Relaxed structures: MgHgZn3S5

One point defect at a time was put into MgHgZn3S5: Zn vacancy (site 1 of 3); Zn vacancy (site 2 of 3); Zn vacancy (site 3 of 3). The perfect cell has 30 atoms. Its lattice was held, and the atoms relaxed.

MgHgZn3S5 (Cm), relaxed in PBE (VASP):
{"group": "Cm", "cell": {"a": 6.845, "b": 3.952, "c": 16.436, "beta": 97.98}, "sites": [["Hg", "2a", 0.231, 0.5, 0.1936], ["Mg", "2a", 0.0346, 0.5, 0.6037], ["S", "2a", 0.0873, 0, 0.2624], ["S", "2a", 0.1792, 0.5, 0.0366], ["S", "2a", 0.2187, 0, 0.6562], ["S", "2a", 0.4492, 0.5, 0.8466], ["S", "2a", 0.4837, 0, 0.4522], ["Zn", "2a", 0.1349, 0, 0.4063], ["Zn", "2a", 0.2674, 0, 0.8008], ["Zn", "2a", 0.4975, 0.5, 0.9916]]}

A neutral Zn vacancy (site 1 of 3) in MgHgZn3S5 (Cm), 30-atom cell, spin-polarized, relaxed in PBE (VASP):
29
Lattice="-5.9279 3.4225 0 5.9279 3.4225 0 -1.976 -1.1408 -16.2768" pbc="T T T"
Zn -0.002 2.281 -16.151
Zn 3.95 2.281 -16.151
Zn -3.951 2.282 -16.117
S -3.948 2.284 -13.771
S 0 2.284 -13.794
S -1.974 5.703 -13.794
Zn 0 0.004 -13.017
Zn -1.97 3.426 -12.997
Zn 1.979 3.42 -13.017
S 0 0.002 -10.677
S -1.972 3.425 -10.651
S 1.978 3.421 -10.677
Mg -1.975 1.135 -9.771
Mg 1.971 1.144 -9.771
Mg 0.01 4.569 -9.769
S -1.976 1.028 -7.32
S 1.879 1.197 -7.32
S 0.094 4.617 -7.32
Zn -5.928 3.421 -6.628
Zn 1.975 3.423 -6.628
S -1.981 3.42 -4.506
S -5.93 3.419 -4.22
S 1.972 3.422 -4.22
Hg -0.124 2.349 -3.198
Hg -3.832 2.351 -3.19
Hg -1.98 5.563 -3.198
S -3.944 2.286 -0.621
S -0.008 2.286 -0.625
S -1.977 5.695 -0.625

A neutral Zn vacancy (site 2 of 3) in MgHgZn3S5 (Cm), 30-atom cell, spin-polarized, relaxed in PBE (VASP):
29
Lattice="-5.9279 3.4225 0 5.9279 3.4225 0 -1.976 -1.1408 -16.2768" pbc="T T T"
Zn -3.951 2.282 -16.078
Zn 0.005 2.28 -16.07
Zn 3.953 2.287 -16.07
S -4.062 2.218 -13.783
S 0.095 2.233 -13.776
S 3.958 2.389 -13.776
Zn -0.002 0.007 -13.015
Zn 1.981 3.418 -13.015
S -0.002 0 -10.661
S -1.981 3.42 -10.708
S 1.975 3.421 -10.661
Mg -1.978 1.181 -9.884
Mg -3.918 4.542 -9.884
Mg -0.038 4.541 -9.889
S -1.974 1.142 -7.363
S 1.978 1.142 -7.363
S 0.002 4.564 -7.367
Zn 0.002 0 -6.656
Zn -1.974 3.424 -6.657
Zn 1.977 3.424 -6.656
S 0.001 0.002 -4.279
S -1.981 3.419 -4.277
S 1.978 3.422 -4.279
Hg -3.955 2.28 -3.118
Hg -0.002 2.284 -3.124
Hg -1.975 5.702 -3.124
S -3.96 2.277 -0.595
S 0.004 2.294 -0.596
S -1.963 5.701 -0.596

A neutral Zn vacancy (site 3 of 3) in MgHgZn3S5 (Cm), 30-atom cell, spin-polarized, relaxed in PBE (VASP):
29
Lattice="-5.9279 3.4225 0 5.9279 3.4225 0 -1.976 -1.1408 -16.2768" pbc="T T T"
Zn -3.949 2.282 -16.167
Zn 0.002 2.284 -16.167
S -3.953 2.281 -13.793
S -0.001 2.281 -13.793
S 3.95 2.28 -13.783
Zn -0.031 -0.018 -13.09
Zn 2.003 3.406 -13.089
Zn -1.977 3.455 -13.089
S 0.001 0.001 -10.696
S -1.976 3.42 -10.695
S 1.974 3.423 -10.695
Mg -1.976 1.137 -9.862
Mg 1.978 1.142 -9.862
Mg -0.003 4.566 -9.862
S -1.975 1.141 -7.365
S 1.974 1.14 -7.365
S 0.001 4.565 -7.365
Zn -0.002 -0.001 -6.615
Zn -1.977 3.423 -6.623
Zn 1.976 3.422 -6.623
S 0.001 0 -4.25
S -1.977 3.424 -4.267
S 1.977 3.421 -4.267
Hg -3.948 2.278 -3.03
Hg -0.001 2.287 -3.03
Hg 3.952 2.282 -3.03
S -3.908 2.26 -0.581
S 0.003 2.331 -0.581
S 3.91 2.257 -0.581
